Crystal record: Sn5Si3Ge2 (Cm)

Sn5Si3Ge2 was derived from SnGe (Cm; itself made from Sn by substitution) by replacing 60% of the Ge by Si in an ordered pattern.

Method
The geometry is from r2SCAN (our DFT code, 500 eV cutoff) under symmetry constraints. Single-point runs followed with optB88-vdW (VASP). Values from PBEsol (our DFT code) and the machine-learned potential SevenNet-0 follow a separate relaxation.

Computing times, on virtual CPUs of a shared AMD EPYC server
Method | k-points | One run
r2SCAN (our DFT code) | 7×5×7 | 2.1 min on 1 CPU
r2SCAN (VASP) | 7×5×7 | not given
PBEsol (our DFT code) | 7×5×7 | 1.9 min on 1 CPU
optB88-vdW (VASP) | 7×5×7 | not given
TPSS (VASP) | 7×5×7 | not given
mBEEF (VASP) | 7×5×7 | not given
HSEsol (our DFT code) | 7×5×7 | 4.9 min on 12 CPUs
HSE06 (our DFT code) | 7×5×7 | 4.6 min on 12 CPUs
SevenNet-0 | n/a | under 1 s on 1 CPU
One run is the wall time to compute the 10-atom cell from scratch, at fixed geometry with those k-points, plus any analysis of its bands, orbitals and charges, which differs between methods.

The density of states is a broadened average over interpolated bands, and can be 20% or more from the value at the Fermi level itself.

Structure
The crystal is monoclinic (Cm). Its primitive cell in extended XYZ format, in Å:
10
Lattice="0 4.2506 0 -1.67 0 5.8475 11.142 -2.1253 -0.0372" pbc="T T T"
Si 5.837 0 3.154
Si -0.829 0 3.033
Si 1.939 2.125 0.436
Ge 6.134 2.125 1.896
Ge -1.123 2.125 4.31
Sn 3.391 0 3.998
Sn 8.634 2.125 1.009
Sn 7.5 0 5.151
Sn 1.515 0 1.887
Sn 2.803 2.125 5.677

Stability
At 0 K, SevenNet-0 finds no imaginary vibration in a supercell of 80 atoms. In r2SCAN it is unstable against its elements.

Properties
Property | Method and value
Formation energy (eV/atom) | r2SCAN gives 0.122, PBEsol gives 0.109, SevenNet-0 gives 0.103
Volume per atom (Å³) | r2SCAN gives 27.67, PBEsol gives 27.40, SevenNet-0 gives 28.16
Bulk modulus (GPa) | SevenNet-0 gives 49
Density of states within 0.4 eV of E_F (states/eV per atom) | r2SCAN gives 0.06, PBEsol gives 0.10, optB88-vdW gives 0.10

It has no band gap in r2SCAN. It has none in HSEsol either.